Relaxed structures: Ga4SeS3

In Ga4SeS3, every Ga atom was replaced by Al or In. Each began in the structure of Ga4SeS3, and the atoms and the lattice relaxed within its symmetry.

Ga4SeS3 (P3m1), relaxed in revPBE+D3(BJ) (GPAW):
{"group": "P3m1", "cell": {"a": 3.637, "c": 15.297}, "sites": [["Ga", "1a", 0, 0, 0.6674], ["Ga", "1a", 0, 0, 0.8276], ["Ga", "1c", "2/3", "1/3", 0.1751], ["Ga", "1c", "2/3", "1/3", 0.335], ["S", "1a", 0, 0, 0.4059], ["S", "1c", "2/3", "1/3", 0.5968], ["S", "1c", "2/3", "1/3", 0.8987], ["Se", "1a", 0, 0, 0.0934]]}

Al4SeS3 (P3m1), relaxed in revPBE+D3(BJ) (GPAW):
{"group": "P3m1", "cell": {"a": 3.576, "c": 15.563}, "sites": [["Al", "1a", 0, 0, 0.6652], ["Al", "1a", 0, 0, 0.8297], ["Al", "1c", "2/3", "1/3", 0.1734], ["Al", "1c", "2/3", "1/3", 0.3377], ["S", "1a", 0, 0, 0.4057], ["S", "1c", "2/3", "1/3", 0.5973], ["S", "1c", "2/3", "1/3", 0.8977], ["Se", "1a", 0, 0, 0.0933]]}

In4SeS3 (P3m1), relaxed in revPBE+D3(BJ) (GPAW):
{"group": "P3m1", "cell": {"a": 3.896, "c": 16.058}, "sites": [["In", "1a", 0, 0, 0.6606], ["In", "1a", 0, 0, 0.834], ["In", "1c", "2/3", "1/3", 0.169], ["In", "1c", "2/3", "1/3", 0.3419], ["S", "1a", 0, 0, 0.4147], ["S", "1c", "2/3", "1/3", 0.5881], ["S", "1c", "2/3", "1/3", 0.9071], ["Se", "1a", 0, 0, 0.0846]]}

Al4SeS3 (P3m1), held on the lattice of Ga4SeS3, relaxed in revPBE+D3(BJ) (GPAW):
{"group": "P3m1", "cell": {"a": 3.637, "c": 15.299}, "sites": [["Al", "1a", 0, 0, 0.6638], ["Al", "1a", 0, 0, 0.8306], ["Al", "1c", "2/3", "1/3", 0.1726], ["Al", "1c", "2/3", "1/3", 0.3392], ["S", "1a", 0, 0, 0.406], ["S", "1c", "2/3", "1/3", 0.5971], ["S", "1c", "2/3", "1/3", 0.8975], ["Se", "1a", 0, 0, 0.0933]]}
